Relaxed structures: Sn2SiGe3

Films of Sn2SiGe3 with (11-20) faces were cut to different thicknesses. Hydrogen caps every broken bond. The in-plane lattice was held at the bulk's, and all atoms relaxed.

Sn2SiGe3 (P3m1), relaxed in PBEsol (GPAW):
{"group": "P3m1", "cell": {"a": 4.197, "c": 10.271}, "sites": [["Ge", "1a", 0, 0, 0.0024], ["Ge", "1c", "2/3", "1/3", 0.0758], ["Ge", "1c", "2/3", "1/3", 0.3152], ["Si", "1a", 0, 0, 0.7678], ["Sn", "1b", "1/3", "2/3", 0.4072], ["Sn", "1b", "1/3", "2/3", 0.6816]]}

The (11-20) surface of Sn2SiGe3 (P3m1), 4.2 Å film, hydrogen-capped, relaxed in PBEsol (GPAW):
24
Lattice="10.2707 0 0 0 7.2698 0 0 0 17.9458" pbc="T T F"
H 2.702 0.417 6.497
H 6.658 2.04 6.478
H 9.702 3.025 6.734
H 6.551 5.227 6.709
H 10.017 6.661 6.729
H 2.863 4.401 6.758
Sn 3.289 1.229 7.902
Sn 6.082 1.205 7.876
Si 2.389 3.64 7.971
Ge 10.269 3.686 8.034
Ge 7.022 6.042 7.958
Ge 9.458 6.002 8.033
Ge 10.269 0.051 9.912
Ge 9.458 2.367 9.912
Si 2.389 0.005 9.974
Ge 7.022 2.407 9.988
Sn 3.289 4.864 10.043
Sn 6.082 4.84 10.07
H 2.863 0.766 11.188
H 6.551 1.592 11.237
H 10.017 3.026 11.217
H 9.702 6.66 11.211
H 2.702 4.052 11.449
H 6.658 5.675 11.468

The (11-20) surface of Sn2SiGe3 (P3m1), 6.3 Å film, hydrogen-capped, relaxed in PBEsol (GPAW):
30
Lattice="10.2707 0 0 0 7.2698 0 0 0 20.0445" pbc="T T F"
H 2.698 0.371 6.526
H 6.641 2.093 6.491
H 6.622 5.255 6.641
H 2.807 4.37 6.714
H 9.633 3.025 6.79
H 10.098 6.663 6.789
Sn 3.281 1.218 7.916
Sn 6.083 1.214 7.872
Si 2.364 3.625 7.949
Ge 7.05 6.061 7.913
Ge 10.245 3.671 8.079
Ge 9.485 6.018 8.079
Ge 0.001 0.027 10.022
Si 2.412 0.012 10.022
Ge 6.994 2.393 10.022
Ge 9.454 2.394 10.022
Sn 3.282 4.847 10.022
Sn 6.094 4.852 10.022
Ge 10.245 3.671 11.965
Ge 9.485 6.018 11.966
Sn 3.281 1.218 12.128
Si 2.364 3.625 12.095
Ge 7.05 6.061 12.132
Sn 6.083 1.214 12.172
H 9.633 3.025 13.255
H 2.807 4.37 13.331
H 10.098 6.663 13.256
H 6.622 5.255 13.403
H 2.698 0.371 13.518
H 6.641 2.093 13.553

The (11-20) surface of Sn2SiGe3 (P3m1), 8.4 Å film, hydrogen-capped, relaxed in PBEsol (GPAW):
36
Lattice="10.2707 0 0 0 7.2698 0 0 0 22.1431" pbc="T T F"
H 2.701 0.372 6.515
H 6.615 2.091 6.457
H 6.653 5.257 6.616
H 2.792 4.366 6.705
H 9.6 3.019 6.84
H 10.137 6.67 6.839
Sn 3.277 1.213 7.913
Sn 6.084 1.217 7.853
Si 2.359 3.619 7.943
Ge 7.059 6.067 7.893
Ge 10.245 3.671 8.113
Ge 9.488 6.021 8.112
Si 2.402 0.007 10.022
Ge 7.007 2.402 10.001
Sn 3.28 4.846 10.014
Sn 6.092 4.853 9.996
Ge 10.259 0.017 10.074
Ge 9.469 2.406 10.073
Sn 3.28 1.211 12.129
Sn 6.092 1.218 12.147
Si 2.402 3.642 12.121
Ge 10.259 3.652 12.069
Ge 7.007 6.037 12.142
Ge 9.469 6.041 12.07
Ge 10.245 0.036 14.031
Ge 9.488 2.386 14.032
Sn 3.277 4.848 14.23
Si 2.359 7.254 14.2
Ge 7.059 2.433 14.25
Sn 6.084 4.852 14.29
H 10.137 3.035 15.304
H 9.6 6.654 15.303
H 2.792 0.731 15.438
H 6.653 1.622 15.527
H 2.701 4.007 15.628
H 6.615 5.726 15.686
